Computed properties of NaMg2AlSeS3 (Cm)

This crystal was derived from NaMg2AlS4 (I-42m) by replacing 25% of the S by Se in an ordered pattern.

The geometry is from PBEsol (VASP, 370 eV cutoff) under symmetry constraints. Values from the hybrid HSE06 (VASP) and the machine-learned potential MACE-MPA-0 follow a separate relaxation.

Computing times, on virtual CPUs of a shared Intel Xeon server
Method | k-points | One run
PBEsol (VASP) | 6×6×6 | 1.8 min on 1 CPU
HSE06 (VASP) | 3×3×3 | 2.3 min on 4 CPUs
MACE-MPA-0 | n/a | under 1 s on 1 CPU
One run is the wall time to compute the 8-atom cell from scratch, at fixed geometry with those k-points, plus any analysis of its bands, orbitals and charges, which differs between methods. Semilocal runs correct the energies, forces and stresses of HSE06 (VASP) for a coarse k-mesh, and a single run's time leaves them out.

The formation energy's elemental references include the S8 molecule. The HSE06 k-mesh is coarse, which can put its gap about 0.05 eV off.

{"space_group": "Cm (No. 8)", "abc_angstrom": [8.574, 8.663, 6.535], "angles": [90, 129.91, 90], "sites": [["Na", "2a", 0.0012, 0, 0.9788], ["Mg", "4b", 0.0046, 0.2572, 0.509], ["Al", "2a", 0.491, 0, 0.9954], ["Se", "2a", 0.8506, 0, 0.2552], ["S", "4b", 0.3695, 0.2166, 0.7458], ["S", "2a", 0.409, 0, 0.2609]]}

Property | Method and value
Band gap (eV) | PBEsol gives 2.96, HSE06 gives 4.11
Formation energy (eV/atom) | PBEsol gives −1.246, HSE06 gives −1.391, MACE-MPA-0 gives −1.260
Volume per atom (Å³) | PBEsol gives 23.27, HSE06 gives 23.55, MACE-MPA-0 gives 24.05
Bulk modulus (GPa) | PBEsol gives 43, MACE-MPA-0 gives 44
Harmonic-mean electron mass (m_e) | PBEsol gives 0.250, HSE06 gives 0.266
Shear modulus (GPa) | PBEsol gives 13, MACE-MPA-0 gives 14

In PBEsol the gap is nearly direct; the valence edge is mainly Se p and S p; the conduction edge is mainly S s and Mg s.

At 0 K, PBEsol finds no imaginary vibration at the zone centre.